RuNi3Ag3Al (R3m)

This crystal was modelled from IrNi3Cu3Al (R3m; itself made from Cu3Al by substitution) by replacing Ir by Ru, then replacing Cu by Ag.

How was it computed?
The geometry is from r2SCAN (VASP, 500 eV cutoff) under symmetry constraints. Values from PBEsol (GPAW) and the machine-learned potential SevenNet-0 follow a separate relaxation.

Computing times, on virtual CPUs of a shared Intel Xeon server
Method | k-points | One run
r2SCAN (VASP) | 11×11×11 | not given
r2SCAN (GPAW) | 11×11×11 | 86 min on 8 CPUs
PBEsol (GPAW) | 11×11×11 | 29 min on 8 CPUs
SevenNet-0 | n/a | under 1 s on 1 CPU
One run is the wall time to compute the 8-atom cell from scratch, at fixed geometry with those k-points, plus any analysis of its bands, orbitals and charges, which differs between methods.

A machine-learned potential finds that this structure, once disturbed, distorts and gains at least 24 meV per atom. r2SCAN tends to overstate a metal's moments. The density of states is a broadened average over interpolated bands, and can be 20% or more from the value at the Fermi level itself. The spins were started parallel, and another order may lie lower.

Where are the atoms?
The crystal is trigonal (R3m). Its primitive cell in fractional coordinates:
a, b, c = 4.272, 4.272, 7.449 Å; α, β, γ = 90°, 106.66°, 120°
Al 0.9807 0.4904 0.4711
Ni 0.5032 0.2516 0.7548
Ni 0.2648 0.1324 0.3973
Ni 0.7397 0.3699 0.1096
Ag 0.2367 0.6183 0.855
Ag 0.7538 0.8769 0.6308
Ag 0.4982 0.7491 0.2473
Ru 0.0227 0.0114 0.0341

What does the calculation predict?
Formation energy (eV/atom): r2SCAN gives 0.207, PBEsol gives 0.186, SevenNet-0 gives 0.130
Spin moment per atom (μB): r2SCAN gives 0.35, PBEsol gives 0.22
Volume per atom (Å³): r2SCAN gives 13.89, PBEsol gives 13.55, SevenNet-0 gives 14.20
Density of states at E_F (states/eV per atom): r2SCAN gives 0.57, PBEsol gives 0.84

It has no band gap in r2SCAN, and the states at the Fermi level are mainly Ni d and Ru d.

What is known of its stability?
At 0 K, SevenNet-0 finds almost no stiffness against one strain. In r2SCAN it is unstable against its elements.